Relaxed structures: ZnTiO3

Biaxial strain was applied to ZnTiO3 in the (11-20) plane. Positive strain is tensile. The atoms and the rest of the lattice relaxed, so that the only stress is the imposed one.

ZnTiO3 (R-3), -2.4% biaxial strain in the (11-20) plane, relaxed in PBEsol (Quantum ESPRESSO):
{"group": "P-1", "cell": {"a": 4.999, "b": 5.001, "c": 5.327, "alpha": 62.65, "beta": 62.78, "gamma": 62.28}, "sites": [["O", "2i", 0.0493, 0.4419, 0.7367], ["O", "2i", 0.2249, 0.954, 0.2575], ["O", "2i", 0.435, 0.7732, 0.7387], ["Ti", "2i", 0.1497, 0.1471, 0.5626], ["Zn", "2i", 0.3658, 0.3555, 0.9139]]}

ZnTiO3 (R-3), -1.2% biaxial strain in the (11-20) plane, relaxed in PBEsol (Quantum ESPRESSO):
{"group": "P-1", "cell": {"a": 5.031, "b": 5.033, "c": 5.393, "alpha": 62.48, "beta": 62.6, "gamma": 61.13}, "sites": [["O", "2i", 0.0501, 0.4395, 0.737], ["O", "2i", 0.2249, 0.952, 0.2601], ["O", "2i", 0.4365, 0.7739, 0.7382], ["Ti", "2i", 0.1479, 0.1465, 0.5622], ["Zn", "2i", 0.3633, 0.358, 0.916]]}

ZnTiO3 (R-3), +1.2% biaxial strain in the (11-20) plane, relaxed in PBEsol (Quantum ESPRESSO):
{"group": "P-1", "cell": {"a": 5.012, "b": 5.093, "c": 5.487, "alpha": 90.74, "beta": 116.89, "gamma": 119.39}, "sites": [["O", "2i", 0.174, 0.9501, 0.736], ["O", "2i", 0.2127, 0.7762, 0.262], ["O", "2i", 0.491, 0.4378, 0.265], ["Ti", "2i", 0.2942, 0.1486, 0.4386], ["Zn", "2i", 0.2767, 0.641, 0.9189]]}

ZnTiO3 (R-3), +2.4% biaxial strain in the (11-20) plane, relaxed in PBEsol (Quantum ESPRESSO):
{"group": "P-1", "cell": {"a": 4.964, "b": 5.119, "c": 5.5, "alpha": 91.69, "beta": 115.83, "gamma": 118.7}, "sites": [["O", "2i", 0.17, 0.9486, 0.733], ["O", "2i", 0.215, 0.7778, 0.2606], ["O", "2i", 0.495, 0.4374, 0.2673], ["Ti", "2i", 0.2961, 0.1511, 0.4394], ["Zn", "2i", 0.2723, 0.6422, 0.9185]]}

ZnTiO3 (R-3), +2.4% biaxial strain in the (11-20) plane, other dimensions held, relaxed in PBEsol (Quantum ESPRESSO):
{"group": "P-1", "cell": {"a": 5.063, "b": 5.155, "c": 5.561, "alpha": 62.74, "beta": 62.92, "gamma": 60.58}, "sites": [["O", "2i", 0.05, 0.7783, 0.7363], ["O", "2i", 0.2237, 0.563, 0.2675], ["O", "2i", 0.4377, 0.0498, 0.7347], ["Ti", "2i", 0.1439, 0.1485, 0.5615], ["Zn", "2i", 0.3596, 0.3594, 0.9162]]}
